Crystal record: ZrCoNi6 (P4/mmm)

ZrCoNi6 was built from TiCoNi6 (P4/mmm) by replacing Ti by Zr.

Method
We optimised the atoms and lattice with plane-wave r2SCAN in our DFT code, keeping the symmetry. We then ran PBEsol+SOC (VASP) on the result. For comparison we relaxed it with the hybrid HSE06 (our DFT code) and PBEsol (our DFT code).

Computing times, on virtual CPUs of a shared AMD EPYC server
Method | k-points | One run
r2SCAN (our DFT code) | 8×8×11 | 2.5 min on 1 CPU
PBEsol (our DFT code) | 8×8×11 | 84 s on 1 CPU
PBEsol+SOC (VASP) | 8×8×11 | not given
r2SCAN+rVV10 (our DFT code) | 8×8×11 | 1.8 min on 1 CPU
MN15-L (VASP) | 8×8×11 | not given
HSE06 (our DFT code) | 7×7×9 | 85 s on 16 CPUs
HISS (our DFT code) | 7×7×9 | 56 s on 16 CPUs
PBEsol+DMFT (w2dynamics) | 12×8×8 | not given
One run is the wall time to compute the 8-atom cell from scratch, at fixed geometry with those k-points, plus any analysis of its bands, orbitals and charges, which differs between methods. DMFT's k-points and times are for primitive cells, which can have fewer atoms, and one run covers its bands and all the iterations of its loop.

r2SCAN tends to overstate a metal's moments. HSE06 tends to make a metal's bands too wide and its moments too large, so a GGA is often nearer to measurement. The density of states is a broadened average over interpolated bands, and can be 20% or more from the value at the Fermi level itself. The spins were started parallel, and another order may lie lower.

Properties
Property | r2SCAN | HSE06 | PBEsol | PBEsol+SOC
Formation energy (eV/atom) | −0.140 | −0.215 | −0.163 | n/a
Spin moment per atom (μB) | 0.50 | 0.53 | 0.44 | 0.43
Volume per atom (Å³) | 11.78 | 12.06 | 11.56 | n/a
Bulk modulus (GPa) | 195 | n/a | 205 | n/a
Density of states at E_F (states/eV per atom) | 0.98 | 0.30 | 1.23 | 1.27
Shear modulus (GPa) | 79 | n/a | 85 | n/a
Debye temperature from elasticity (K) | 437 | n/a | 452 | n/a
Highest phonon at Γ (cm⁻¹) | n/a | n/a | 272 | n/a

It has no band gap in r2SCAN. It has none in HSE06 or HISS either. Dynamical mean-field theory (PBEsol+DMFT in w2dynamics; U = 7.3 eV and J = 0.88 eV on Co d; U = 8.5 eV and J = 0.93 eV on Ni d) describes the paramagnet at 600 K. Such results depend on U and J. The paramagnet is a bad metal, in which d electrons of Co scatter too strongly to form quasiparticles, so it has no mass enhancement. It has unscreened d moments of up to 1.6 μB.

Stability
At 0 K, PBEsol finds no imaginary vibration at the zone centre.

Structure
{"space_group": "P4/mmm (No. 123)", "abc_angstrom": [5.123, 5.123, 3.592], "angles": [90, 90, 90], "sites": [["Zr", "1a", 0, 0, 0], ["Co", "1c", 0.5, 0.5, 0], ["Ni", "2f", 0, 0.5, 0], ["Ni", "4k", 0.2625, 0.2625, 0.5]]}